Relaxed structures: IrO2

The outermost plane of O on both faces of a (100) film of IrO2 was replaced by S or Se. The film has 12 atoms in its cell. They relaxed, at the in-plane lattice that an earlier step gave it.

A (100) film of IrO2, about 9 Å thick, relaxed in PBE:
12
Lattice="4.5268 0 0 0 3.1821 0 0 0 21.549" pbc="T T F"
O 2.837 0 6.389
Ir 2.298 1.591 7.398
O 1.46 0 8.303
O 3.869 1.591 8.608
Ir 0.043 0 9.645
O 0.81 1.591 10.62
O 3.074 0 10.929
Ir 2.306 1.591 11.904
O 1.606 0 12.941
O 3.723 1.591 13.246
Ir 0.035 0 14.151
O 0.573 1.591 15.16

A (100) film of IrO2, about 9 Å thick, with S for the outermost O, relaxed in PBE:
12
Lattice="4.5268 0 0 0 3.1821 0 0 0 21.7719" pbc="T T F"
S 3.077 0 6.055
Ir 2.368 1.591 7.361
O 1.278 0 8.248
O 3.603 1.591 8.977
Ir 0.043 0 9.727
O 0.948 1.591 10.561
O 3.211 0 11.211
Ir 2.307 1.591 12.045
O 1.339 0 12.794
O 3.542 1.591 13.524
Ir 0.105 0 14.41
S 0.813 1.591 15.717

A (100) film of IrO2, about 9 Å thick, with Se for the outermost O, relaxed in PBE:
12
Lattice="4.5268 0 0 0 3.1821 0 0 0 21.7719" pbc="T T F"
Se 3.171 0 5.906
Ir 2.354 1.591 7.37
O 1.271 0 8.26
O 3.587 1.591 8.964
Ir 0.019 0 9.724
O 0.916 1.591 10.567
O 3.179 0 11.204
Ir 2.282 1.591 12.048
O 1.323 0 12.808
O 3.534 1.591 13.512
Ir 0.091 0 14.402
Se 0.908 1.591 15.866
